Cs2PbSe3 (Cmcm)

Cs2PbSe3 was modelled from Cs2PbS3 (Cmcm; itself made from Cs2PbO3 by substitution) by replacing S by Se.

The DFT code relaxed the cell in PBEsol, with the DFT code's soft PAW datasets, plane waves to 420 eV, Gaussian smearing of 0.1 eV.

Computing times, on virtual CPUs of a shared Intel Xeon (Granite Rapids) server
Method | k-points | One run
PBEsol | 4×4×5 | 3.2 min on 1 CPU
HSE06 | 3×3×3 | 3.8 min on 4 CPUs
One run is the wall time to compute the 12-atom cell from scratch, at fixed geometry with those k-points, plus any analysis of its bands, orbitals and charges, which differs between methods.

A machine-learned potential finds that this structure, once disturbed, distorts and gains at least 18 meV per atom.

The crystal is orthorhombic (Cmcm). Its primitive cell in fractional coordinates:
a, b, c = 8.272, 8.272, 7.132 Å; α, β, γ = 90°, 90°, 71.16°
Se 0.64 0.36 0.25
Se 0.36 0.64 0.75
Se 0.1438 0.1438 0.5
Se 0.8562 0.8562 0
Se 0.1438 0.1438 0
Se 0.8562 0.8562 0.5
Cs 0.5137 0.1822 0.75
Cs 0.8178 0.4863 0.75
Cs 0.4863 0.8178 0.25
Cs 0.1822 0.5137 0.25
Pb 0.9091 0.0909 0.25
Pb 0.0909 0.9091 0.75

Cs has 5 Se at 3.58 to 3.68 Å; Pb has 5 Se at 2.59 to 2.77 Å.

Property | PBEsol
Formation energy (eV/atom) | −0.709
Volume per atom (Å³) | 38.49

It has no band gap in PBEsol. The machine-learned potential SevenNet-0 has no result, as it relaxes the parent to another structure.